Relaxed structures: NbPO5

One point defect at a time was put into NbPO5: O vacancy (next to 1 P); Nb vacancy. The perfect cell has 28 atoms. Its lattice was held, and the atoms relaxed.

NbPO5 (P4/nmm), relaxed in PBE:
{"group": "P4/nmm", "origin": 2, "cell": {"a": 6.486, "c": 4.216}, "sites": [["Nb", "2c", 0.25, 0.25, 0.7782], ["O", "2c", 0.25, 0.25, 0.1946], ["O", "8i", 0.0552, 0.75, 0.29], ["P", "2b", 0.25, 0.75, 0.5]]}

A neutral O vacancy (next to 1 P) in NbPO5 (P4/nmm), 28-atom cell, relaxed in PBE:
27
Lattice="6.4861 0 4.2157 0 6.4861 4.2157 0 -6.4861 4.2157" pbc="T T T"
O 1.262 0.027 1.213
P 0 -0.022 2.089
O 0 -1.285 2.972
O 0 1.256 3.011
Nb 0 3.201 3.182
Nb 0 -3.293 3.29
O 3.191 0.012 3.411
O 0 3.361 4.923
O 0 -3.232 5.057
Nb 3.2 0.003 5.169
O 3.329 -1.98 5.398
O 5.224 0.027 5.428
O 3.158 4.506 5.398
O 3.248 -4.496 5.454
O 1.274 -0.079 5.531
O 3.238 1.99 5.454
P 3.268 -3.216 6.303
P 3.218 3.27 6.303
P 0 -0.2 6.494
O 1.961 -3.131 7.143
O 4.525 3.355 7.143
O 4.501 -3.244 7.229
O 0 1.258 7.191
O 1.985 3.243 7.229
O 3.295 0.012 7.626
Nb 3.286 0.003 9.385
O 5.212 -0.079 9.746

A neutral Nb vacancy in NbPO5 (P4/nmm), 28-atom cell, spin-polarized, relaxed in PBE:
27
Lattice="6.4861 0 4.2157 0 6.4861 4.2157 0 -6.4861 4.2157" pbc="T T T"
O 1.216 -0.001 1.17
P 0.018 0.012 2.115
O 0.021 -1.253 3.013
O 0.012 1.277 3.014
O 3.241 -0.009 3.428
Nb 3.188 0.044 5.146
O 3.233 -4.469 5.386
O 3.173 4.533 5.435
O 3.212 -1.939 5.531
O 1.232 0.025 5.504
O 5.171 0.02 5.531
O 3.208 2.001 5.504
P 3.22 -3.272 6.33
P 3.21 3.301 6.344
O 1.956 -3.266 7.229
O 4.485 -3.275 7.229
O 4.484 3.289 7.227
O 1.957 3.278 7.258
O 3.573 -0.341 7.377
Nb 6.46 -3.227 7.536
Nb 6.464 3.254 7.529
O 6.453 -3.221 9.29
O 6.467 3.252 9.283
O 5.185 0.06 9.651
P 6.418 0.022 10.56
O 6.43 -1.252 11.442
O 6.441 1.276 11.474
